Relaxed structures: Au4FBr3

One point defect at a time was put into Au4FBr3: F vacancy; Au vacancy (next to 1 F). The perfect cell has 32 atoms. Its lattice was held, and the atoms relaxed.

A neutral F vacancy in Au4FBr3 (Cmm2), 32-atom cell, relaxed in r2SCAN+D3(BJ):
{"group": "Fmm2", "cell": {"a": 11.678, "b": 12.043, "c": 22.29}, "sites": [["Au", "8c", 0, 0.1078, 0.4761], ["Au", "8c", 0, 0.1231, 0.9799], ["Au", "8d", 0.1242, 0, 0.7594], ["Au", "8d", 0.1249, 0, 0.259], ["Au", "16e", 0.1253, 0.2496, 0.2598], ["Au", "16e", 0.244, 0.1252, 0.4817], ["Br", "4a", 0, 0, 0.1695], ["Br", "4a", 0, 0, 0.6693], ["Br", "8b", 0.25, 0.25, 0.1698], ["Br", "8c", 0, 0.2438, 0.0646], ["Br", "8c", 0, 0.2439, 0.3494], ["Br", "8d", 0.2475, 0, 0.5671], ["Br", "8d", 0.2497, 0, 0.3485], ["F", "4a", 0, 0, 0.9127], ["F", "8b", 0.25, 0.25, 0.4153]]}

A neutral F vacancy in Au4FBr3 (Cmm2), 32-atom cell, relaxed in rVV10:
{"group": "Fmm2", "cell": {"a": 11.894, "b": 12.274, "c": 22.087}, "sites": [["Au", "8c", 0, 0.1081, 0.4741], ["Au", "8c", 0, 0.1237, 0.982], ["Au", "8d", 0.124, 0, 0.7581], ["Au", "8d", 0.1252, 0, 0.2585], ["Au", "16e", 0.1252, 0.2498, 0.2589], ["Au", "16e", 0.2447, 0.1256, 0.4825], ["Br", "4a", 0, 0, 0.1663], ["Br", "4a", 0, 0, 0.665], ["Br", "8b", 0.25, 0.25, 0.166], ["Br", "8c", 0, 0.2438, 0.3516], ["Br", "8c", 0, 0.2467, 0.0682], ["Br", "8d", 0.248, 0, 0.5705], ["Br", "8d", 0.2492, 0, 0.8505], ["F", "4a", 0, 0, 0.9128], ["F", "8b", 0.25, 0.25, 0.4135]]}

A neutral Au vacancy (next to 1 F) in Au4FBr3 (Cmm2), 32-atom cell, relaxed in r2SCAN+D3(BJ):
31
Lattice="5.8389 6.0214 0 -5.8389 6.0214 0 5.8389 0 11.1448" pbc="T T T"
Au -1.459 3.016 0.198
Au 1.443 3.023 0.163
Au -4.376 6.03 0.222
Au -1.463 6.03 0.222
Au 1.471 6.031 0.179
Au 4.367 6.031 0.179
Au -1.443 9.044 0.163
Au 1.459 9.037 0.198
Br 2.919 3.083 2.13
Br 0.03 6.008 2.18
Br 5.808 6.008 2.18
Br 2.919 9.014 2.182
F 0.023 2.995 3.696
F -2.919 6.004 3.723
F -0.023 9.016 3.696
F 2.919 5.915 3.808
Au 2.919 1.564 5.09
Au 0.005 4.474 5.203
Au 5.834 4.474 5.203
Au 2.919 7.283 5.225
Au -0.009 7.545 5.191
Au 5.848 7.545 5.191
Au 2.919 10.54 5.213
Br 2.919 3.349 6.641
Br 2.919 8.92 7.002
Br -0.005 6.014 7.058
Br 5.844 6.014 7.058
Br 5.805 3.018 9.318
Br 8.758 6.058 9.315
Br 5.873 9.039 9.318
Br 2.919 6.019 9.366

A neutral Au vacancy (next to 1 F) in Au4FBr3 (Cmm2), 32-atom cell, relaxed in rVV10:
31
Lattice="5.9469 6.1368 0 -5.9469 6.1368 0 5.9469 0 11.0433" pbc="T T T"
Au 1.467 3.085 0.139
Au -1.467 9.222 0.139
Au -1.489 3.076 0.19
Au -4.458 6.149 0.215
Au -1.489 6.149 0.215
Au 1.499 6.151 0.157
Au 4.448 6.151 0.157
Au 1.489 9.213 0.19
Br 2.973 3.165 2.149
Br 0.04 6.119 2.211
Br 5.907 6.119 2.211
Br 2.973 9.183 2.223
F 0.023 3.052 3.624
F -0.023 9.188 3.624
F -2.973 6.136 3.671
F 2.973 5.977 3.752
Au 2.973 1.628 5.054
Au -0.001 4.547 5.176
Au 5.948 4.547 5.176
Au 2.973 7.384 5.186
Au -0.013 7.683 5.158
Au 5.959 7.683 5.158
Au 2.973 10.745 5.18
Br 2.973 3.464 6.617
Br 2.973 9.069 6.986
Br -0.013 6.122 7.07
Br 5.96 6.122 7.07
Br 8.92 6.184 9.145
Br 5.899 3.078 9.154
Br 2.973 6.138 9.211
Br 5.995 9.215 9.154
